Relaxed structures: MgGeP2

The amount of Ag in MgGeP2 was varied, by putting it in place of one Ge atom in cells of 32 and 16 atoms. In each cell the atoms and the lattice relaxed.

MgGeP2 (I-42d), relaxed in LDA (SIESTA):
{"group": "I-42d", "cell": {"a": 5.748, "c": 10.586}, "sites": [["Ge", "4b", 0, 0, 0.5], ["Mg", "4a", 0, 0, 0], ["P", "8d", 0.2222, 0.75, 0.625]]}

Ag substituting for Ge in MgGeP2 (I-42d), 12.5% Ag, spin-polarized, relaxed in r2SCAN (VASP):
{"group": "I-4", "cell": {"a": 8.141, "c": 21.456}, "sites": [["Ag", "2d", 0, 0.5, 0.75], ["Ge", "2a", 0, 0, 0], ["Ge", "2b", 0, 0, 0.5], ["Ge", "2c", 0, 0.5, 0.25], ["Ge", "8g", 0.2424, 0.2529, 0.3765], ["Mg", "4e", 0, 0, 0.2502], ["Mg", "4f", 0, 0.5, 0.5037], ["Mg", "8g", 0.2458, 0.7514, 0.8754], ["P", "8g", 0.0087, 0.2386, 0.4397], ["P", "8g", 0.0148, 0.7344, 0.1876], ["P", "8g", 0.0184, 0.7444, 0.6827], ["P", "8g", 0.0196, 0.2322, 0.9371]]}

Ag substituting for Ge in MgGeP2 (I-42d), 12.5% Ag, spin-polarized, relaxed in LDA (SIESTA) (doubtful):
{"group": "I-4", "cell": {"a": 8.123, "c": 21.286}, "sites": [["Ag", "2d", 0, 0.5, 0.75], ["Ge", "2a", 0, 0, 0], ["Ge", "2b", 0, 0, 0.5], ["Ge", "2c", 0, 0.5, 0.25], ["Ge", "8g", 0.2404, 0.2514, 0.3753], ["Mg", "4e", 0, 0, 0.2481], ["Mg", "4f", 0, 0.5, 0.5047], ["Mg", "8g", 0.2477, 0.7477, 0.8744], ["P", "8g", 0.0078, 0.2404, 0.4401], ["P", "8g", 0.0121, 0.7341, 0.1871], ["P", "8g", 0.0178, 0.7451, 0.6864], ["P", "8g", 0.0188, 0.2332, 0.9358]]}

Ag substituting for Ge in MgGeP2 (I-42d), 25% Ag, relaxed in r2SCAN (VASP):
16
Lattice="-2.9652 2.7039 5.4862 2.9652 -2.7039 5.4862 5.963 5.4408 0" pbc="T T T"
Ag 2.973 0.008 2.766
Ge 2.99 5.433 2.79
P 4.464 4.191 4.103
P 1.336 1.151 4.203
Mg 2.814 -2.468 5.405
Mg 3.133 2.485 5.405
Ge 0.194 5.345 5.539
Ge 5.785 5.52 5.539
P -1.495 1.55 6.769
P 1.511 3.875 6.769
P 4.771 1.261 6.908
P 7.139 4.196 6.908
Mg 2.99 5.433 8.142
Mg 2.973 0.008 8.226
P 4.481 3.971 9.59
P 1.646 1.569 9.689

Ag substituting for Ge in MgGeP2 (I-42d), 25% Ag, relaxed in PBEsol (VASP):
16
Lattice="-2.9797 2.6728 5.4418 2.9797 -2.6728 5.4418 6.0071 5.3945 0" pbc="T T T"
Ag 2.992 0.012 2.773
Ge 3.015 5.382 2.786
P 4.514 4.155 4.074
P 1.346 1.143 4.167
Mg 2.785 -2.395 5.337
Mg 3.198 2.419 5.337
Ge 0.221 5.259 5.507
Ge 5.81 5.505 5.507
P -1.509 1.605 6.715
P 1.533 3.765 6.715
P 4.827 1.231 6.867
P 7.163 4.188 6.867
Mg 3.015 5.382 8.029
Mg 2.992 0.012 8.148
P 4.496 3.937 9.516
P 1.657 1.554 9.608

Ag substituting for Ge in MgGeP2 (I-42d), 25% Ag, relaxed in LDA (SIESTA):
16
Lattice="-2.9738 2.6536 5.4454 2.9738 -2.6536 5.4454 6.0041 5.3656 0" pbc="T T T"
Ag 2.988 0.015 2.793
Ge 3.016 5.351 2.792
P 4.514 4.119 4.081
P 1.336 1.157 4.164
Mg 2.774 -2.36 5.334
Mg 3.201 2.389 5.334
Ge 0.236 5.214 5.514
Ge 5.796 5.487 5.514
P -1.522 1.613 6.731
P 1.55 3.723 6.731
P 4.82 1.223 6.869
P 7.16 4.172 6.869
Mg 3.016 5.351 8.031
Mg 2.988 0.015 8.125
P 4.492 3.93 9.526
P 1.666 1.526 9.61
